Relaxed structures: Mg4RhPd2Au

A uniaxial stress strained Mg4RhPd2Au along [0001]. Positive strain is tensile. Indices refer to the conventional cell of the ordered crystal (R-3m). On the cubic axes of the simpler crystal in which Rh and Au aren't told apart, [0001] is of the type <111>. The atoms and the rest of the lattice relaxed, so that the only stress is the imposed one.

Mg4RhPd2Au (R-3m), relaxed in vdW-DF-cx (VASP):
{"group": "R-3m", "cell": {"a": 4.465, "c": 21.896}, "sites": [["Au", "3b", 0, 0, 0.5], ["Mg", "6c", 0, 0, 0.122], ["Mg", "6c", 0, 0, 0.3723], ["Pd", "6c", 0, 0, 0.2497], ["Rh", "3a", 0, 0, 0]]}

Mg4RhPd2Au (R-3m), relaxed in TM (VASP):
{"group": "R-3m", "cell": {"a": 4.452, "c": 21.828}, "sites": [["Au", "3b", 0, 0, 0.5], ["Mg", "6c", 0, 0, 0.122], ["Mg", "6c", 0, 0, 0.3723], ["Pd", "6c", 0, 0, 0.2493], ["Rh", "3a", 0, 0, 0]]}

Mg4RhPd2Au (R-3m), relaxed in r2SCAN+SOC (our DFT code):
{"group": "R-3m", "cell": {"a": 4.465, "c": 21.898}, "sites": [["Au", "3b", 0, 0, 0.5], ["Mg", "6c", 0, 0, 0.122], ["Mg", "6c", 0, 0, 0.3723], ["Pd", "6c", 0, 0, 0.2496], ["Rh", "3a", 0, 0, 0]]}

Mg4RhPd2Au (R-3m), relaxed in HSE06 (our DFT code):
{"group": "R-3m", "cell": {"a": 4.477, "c": 21.98}, "sites": [["Au", "3b", 0, 0, 0.5], ["Mg", "6c", 0, 0, 0.1212], ["Mg", "6c", 0, 0, 0.3717], ["Pd", "6c", 0, 0, 0.2492], ["Rh", "3a", 0, 0, 0]]}

Mg4RhPd2Au (R-3m), relaxed in HISS+SOC (our DFT code):
{"group": "R-3m", "cell": {"a": 4.468, "c": 21.926}, "sites": [["Au", "3b", 0, 0, 0.5], ["Mg", "6c", 0, 0, 0.1212], ["Mg", "6c", 0, 0, 0.3717], ["Pd", "6c", 0, 0, 0.2489], ["Rh", "3a", 0, 0, 0]]}

Mg4RhPd2Au (R-3m), -2% uniaxial strain along [0001], relaxed in r2SCAN (our DFT code):
{"group": "R-3m", "cell": {"a": 4.491, "c": 21.479}, "sites": [["Au", "3b", 0, 0, 0.5], ["Mg", "6c", 0, 0, 0.1221], ["Mg", "6c", 0, 0, 0.3722], ["Pd", "6c", 0, 0, 0.2493], ["Rh", "3a", 0, 0, 0]]}

Mg4RhPd2Au (R-3m), -2% uniaxial strain along [0001], relaxed in PBEsol (our DFT code):
{"group": "R-3m", "cell": {"a": 4.475, "c": 21.406}, "sites": [["Au", "3b", 0, 0, 0.5], ["Mg", "6c", 0, 0, 0.1222], ["Mg", "6c", 0, 0, 0.3723], ["Pd", "6c", 0, 0, 0.2493], ["Rh", "3a", 0, 0, 0]]}

Mg4RhPd2Au (R-3m), -2% uniaxial strain along [0001], relaxed in r2SCAN+SOC (our DFT code):
{"group": "R-3m", "cell": {"a": 4.487, "c": 21.46}, "sites": [["Au", "3b", 0, 0, 0.5], ["Mg", "6c", 0, 0, 0.1222], ["Mg", "6c", 0, 0, 0.3723], ["Pd", "6c", 0, 0, 0.2493], ["Rh", "3a", 0, 0, 0]]}

Mg4RhPd2Au (R-3m), -2% uniaxial strain along [0001], relaxed in HSE06 (our DFT code):
{"group": "R-3m", "cell": {"a": 4.497, "c": 21.54}, "sites": [["Au", "3b", 0, 0, 0.5], ["Mg", "6c", 0, 0, 0.1215], ["Mg", "6c", 0, 0, 0.3717], ["Pd", "6c", 0, 0, 0.2489], ["Rh", "3a", 0, 0, 0]]}

Mg4RhPd2Au (R-3m), -2% uniaxial strain along [0001], relaxed in HISS+SOC (our DFT code):
{"group": "R-3m", "cell": {"a": 4.489, "c": 21.488}, "sites": [["Au", "3b", 0, 0, 0.5], ["Mg", "6c", 0, 0, 0.1215], ["Mg", "6c", 0, 0, 0.3717], ["Pd", "6c", 0, 0, 0.2486], ["Rh", "3a", 0, 0, 0]]}

Mg4RhPd2Au (R-3m), -1% uniaxial strain along [0001], relaxed in r2SCAN (our DFT code):
{"group": "R-3m", "cell": {"a": 4.48, "c": 21.698}, "sites": [["Au", "3b", 0, 0, 0.5], ["Mg", "6c", 0, 0, 0.1219], ["Mg", "6c", 0, 0, 0.3722], ["Pd", "6c", 0, 0, 0.2495], ["Rh", "3a", 0, 0, 0]]}

Mg4RhPd2Au (R-3m), -1% uniaxial strain along [0001], relaxed in PBEsol (our DFT code):
{"group": "R-3m", "cell": {"a": 4.464, "c": 21.625}, "sites": [["Au", "3b", 0, 0, 0.5], ["Mg", "6c", 0, 0, 0.1221], ["Mg", "6c", 0, 0, 0.3723], ["Pd", "6c", 0, 0, 0.2494], ["Rh", "3a", 0, 0, 0]]}

Mg4RhPd2Au (R-3m), -1% uniaxial strain along [0001], relaxed in r2SCAN+SOC (our DFT code):
{"group": "R-3m", "cell": {"a": 4.476, "c": 21.679}, "sites": [["Au", "3b", 0, 0, 0.5], ["Mg", "6c", 0, 0, 0.1221], ["Mg", "6c", 0, 0, 0.3723], ["Pd", "6c", 0, 0, 0.2494], ["Rh", "3a", 0, 0, 0]]}

Mg4RhPd2Au (R-3m), -1% uniaxial strain along [0001], relaxed in HSE06 (our DFT code):
{"group": "R-3m", "cell": {"a": 4.487, "c": 21.76}, "sites": [["Au", "3b", 0, 0, 0.5], ["Mg", "6c", 0, 0, 0.1213], ["Mg", "6c", 0, 0, 0.3717], ["Pd", "6c", 0, 0, 0.249], ["Rh", "3a", 0, 0, 0]]}

Mg4RhPd2Au (R-3m), -1% uniaxial strain along [0001], relaxed in HISS+SOC (our DFT code):
{"group": "R-3m", "cell": {"a": 4.478, "c": 21.707}, "sites": [["Au", "3b", 0, 0, 0.5], ["Mg", "6c", 0, 0, 0.1214], ["Mg", "6c", 0, 0, 0.3717], ["Pd", "6c", 0, 0, 0.2488], ["Rh", "3a", 0, 0, 0]]}

Mg4RhPd2Au (R-3m), +1% uniaxial strain along [0001], relaxed in r2SCAN (our DFT code):
{"group": "R-3m", "cell": {"a": 4.459, "c": 22.137}, "sites": [["Au", "3b", 0, 0, 0.5], ["Mg", "6c", 0, 0, 0.1217], ["Mg", "6c", 0, 0, 0.3721], ["Pd", "6c", 0, 0, 0.2498], ["Rh", "3a", 0, 0, 0]]}

Mg4RhPd2Au (R-3m), +1% uniaxial strain along [0001], relaxed in PBEsol (our DFT code):
{"group": "R-3m", "cell": {"a": 4.444, "c": 22.062}, "sites": [["Au", "3b", 0, 0, 0.5], ["Mg", "6c", 0, 0, 0.1218], ["Mg", "6c", 0, 0, 0.3722], ["Pd", "6c", 0, 0, 0.2498], ["Rh", "3a", 0, 0, 0]]}

Mg4RhPd2Au (R-3m), +1% uniaxial strain along [0001], relaxed in r2SCAN+SOC (our DFT code):
{"group": "R-3m", "cell": {"a": 4.455, "c": 22.117}, "sites": [["Au", "3b", 0, 0, 0.5], ["Mg", "6c", 0, 0, 0.1219], ["Mg", "6c", 0, 0, 0.3723], ["Pd", "6c", 0, 0, 0.2497], ["Rh", "3a", 0, 0, 0]]}

Mg4RhPd2Au (R-3m), +1% uniaxial strain along [0001], relaxed in HSE06 (our DFT code):
{"group": "R-3m", "cell": {"a": 4.467, "c": 22.199}, "sites": [["Au", "3b", 0, 0, 0.5], ["Mg", "6c", 0, 0, 0.1211], ["Mg", "6c", 0, 0, 0.3717], ["Pd", "6c", 0, 0, 0.2494], ["Rh", "3a", 0, 0, 0]]}

Mg4RhPd2Au (R-3m), +1% uniaxial strain along [0001], relaxed in HISS+SOC (our DFT code):
{"group": "R-3m", "cell": {"a": 4.459, "c": 22.146}, "sites": [["Au", "3b", 0, 0, 0.5], ["Mg", "6c", 0, 0, 0.1211], ["Mg", "6c", 0, 0, 0.3717], ["Pd", "6c", 0, 0, 0.2491], ["Rh", "3a", 0, 0, 0]]}

Mg4RhPd2Au (R-3m), +2% uniaxial strain along [0001], relaxed in r2SCAN (our DFT code):
{"group": "R-3m", "cell": {"a": 4.448, "c": 22.356}, "sites": [["Au", "3b", 0, 0, 0.5], ["Mg", "6c", 0, 0, 0.1216], ["Mg", "6c", 0, 0, 0.3721], ["Pd", "6c", 0, 0, 0.25], ["Rh", "3a", 0, 0, 0]]}

Mg4RhPd2Au (R-3m), +2% uniaxial strain along [0001], relaxed in PBEsol (our DFT code):
{"group": "R-3m", "cell": {"a": 4.434, "c": 22.28}, "sites": [["Au", "3b", 0, 0, 0.5], ["Mg", "6c", 0, 0, 0.1217], ["Mg", "6c", 0, 0, 0.3722], ["Pd", "6c", 0, 0, 0.2499], ["Rh", "3a", 0, 0, 0]]}

Mg4RhPd2Au (R-3m), +2% uniaxial strain along [0001], relaxed in vdW-DF-cx (VASP):
{"group": "R-3m", "cell": {"a": 4.445, "c": 22.334}, "sites": [["Au", "3b", 0, 0, 0.5], ["Mg", "6c", 0, 0, 0.1217], ["Mg", "6c", 0, 0, 0.3722], ["Pd", "6c", 0, 0, 0.2501], ["Rh", "3a", 0, 0, 0]]}

Mg4RhPd2Au (R-3m), +2% uniaxial strain along [0001], relaxed in TM (VASP):
{"group": "R-3m", "cell": {"a": 4.433, "c": 22.265}, "sites": [["Au", "3b", 0, 0, 0.5], ["Mg", "6c", 0, 0, 0.1218], ["Mg", "6c", 0, 0, 0.3723], ["Pd", "6c", 0, 0, 0.2496], ["Rh", "3a", 0, 0, 0]]}

Mg4RhPd2Au (R-3m), +2% uniaxial strain along [0001], relaxed in r2SCAN+SOC (our DFT code):
{"group": "R-3m", "cell": {"a": 4.445, "c": 22.336}, "sites": [["Au", "3b", 0, 0, 0.5], ["Mg", "6c", 0, 0, 0.1218], ["Mg", "6c", 0, 0, 0.3722], ["Pd", "6c", 0, 0, 0.2499], ["Rh", "3a", 0, 0, 0]]}

Mg4RhPd2Au (R-3m), +2% uniaxial strain along [0001], relaxed in HSE06 (our DFT code):
{"group": "R-3m", "cell": {"a": 4.457, "c": 22.419}, "sites": [["Au", "3b", 0, 0, 0.5], ["Mg", "6c", 0, 0, 0.1209], ["Mg", "6c", 0, 0, 0.3716], ["Pd", "6c", 0, 0, 0.2496], ["Rh", "3a", 0, 0, 0]]}

Mg4RhPd2Au (R-3m), +2% uniaxial strain along [0001], relaxed in HISS+SOC (our DFT code):
{"group": "R-3m", "cell": {"a": 4.449, "c": 22.365}, "sites": [["Au", "3b", 0, 0, 0.5], ["Mg", "6c", 0, 0, 0.121], ["Mg", "6c", 0, 0, 0.3716], ["Pd", "6c", 0, 0, 0.2493], ["Rh", "3a", 0, 0, 0]]}

Mg4RhPd2Au (R-3m), +2% uniaxial strain along [0001], other dimensions held, relaxed in r2SCAN (our DFT code):
{"group": "R-3m", "cell": {"a": 4.469, "c": 22.356}, "sites": [["Au", "3b", 0, 0, 0.5], ["Mg", "6c", 0, 0, 0.1216], ["Mg", "6c", 0, 0, 0.3721], ["Pd", "6c", 0, 0, 0.25], ["Rh", "3a", 0, 0, 0]]}

Mg4RhPd2Au (R-3m), +2% uniaxial strain along [0001], other dimensions held, relaxed in PBEsol (our DFT code):
{"group": "R-3m", "cell": {"a": 4.454, "c": 22.28}, "sites": [["Au", "3b", 0, 0, 0.5], ["Mg", "6c", 0, 0, 0.1217], ["Mg", "6c", 0, 0, 0.3722], ["Pd", "6c", 0, 0, 0.2499], ["Rh", "3a", 0, 0, 0]]}

Mg4RhPd2Au (R-3m), +2% uniaxial strain along [0001], other dimensions held, relaxed in r2SCAN+SOC (our DFT code):
{"group": "R-3m", "cell": {"a": 4.465, "c": 22.336}, "sites": [["Au", "3b", 0, 0, 0.5], ["Mg", "6c", 0, 0, 0.1218], ["Mg", "6c", 0, 0, 0.3722], ["Pd", "6c", 0, 0, 0.2499], ["Rh", "3a", 0, 0, 0]]}

Mg4RhPd2Au (R-3m), +2% uniaxial strain along [0001], other dimensions held, relaxed in HSE06 (our DFT code):
{"group": "R-3m", "cell": {"a": 4.477, "c": 22.419}, "sites": [["Au", "3b", 0, 0, 0.5], ["Mg", "6c", 0, 0, 0.1209], ["Mg", "6c", 0, 0, 0.3716], ["Pd", "6c", 0, 0, 0.2496], ["Rh", "3a", 0, 0, 0]]}

Mg4RhPd2Au (R-3m), +2% uniaxial strain along [0001], other dimensions held, relaxed in HISS+SOC (our DFT code):
{"group": "R-3m", "cell": {"a": 4.468, "c": 22.365}, "sites": [["Au", "3b", 0, 0, 0.5], ["Mg", "6c", 0, 0, 0.121], ["Mg", "6c", 0, 0, 0.3716], ["Pd", "6c", 0, 0, 0.2492], ["Rh", "3a", 0, 0, 0]]}
